Monoclinic AgCu2Al3O6 from first principles

The starting structure is that of CuAlO2 (R-3m), with 1/3 of the Cu replaced by Ag in one ordered arrangement.

PBEsol: plane-wave DFT (Quantum ESPRESSO), gave the structure
MACE-MPA-0: machine-learned potential, relaxed for itself

Computing times, on virtual CPUs of a shared server
Method | k-points | One run
PBEsol (Quantum ESPRESSO) | 9×5×9 | 4.1 min on 8 CPUs
MACE-MPA-0 | n/a | under 1 s on 1 CPU
One run is the wall time to compute the 12-atom cell from scratch, at fixed geometry with those k-points, plus any analysis of its bands, orbitals and charges, which differs between methods.

The crystal is monoclinic (C2/m). Its primitive cell in extended XYZ format, in Å:
12
Lattice="0 2.8598 0 -2.7502 0 6.0772 7.111 -1.4299 -0.07" pbc="T T T"
O 4.432 0 2.939
O 5.441 1.43 1.129
O 2.952 1.43 0.863
O 1.408 0 5.144
O -1.08 0 4.878
O -0.071 1.43 3.068
Al 0.149 1.43 4.99
Al -1.375 0 3.039
Al 4.212 0 1.017
Cu 2.902 0 4.01
Cu 1.459 1.43 1.997
Ag 0 0 0

Al has 6 O at 1.86 to 1.95 Å.

At 0 K, PBEsol finds no imaginary vibration at the zone centre.

Property | PBEsol | MACE-MPA-0
Band gap (eV) | 1.69 | n/a
Formation energy (eV/atom) | −2.080 | −2.158
Volume per atom (Å³) | 10.25 | 10.72
Bulk modulus (GPa) | n/a | 160
Highest TO phonon at Γ (cm⁻¹) | 736 | 699

In PBEsol the gap is indirect; the valence edge is mainly Cu d.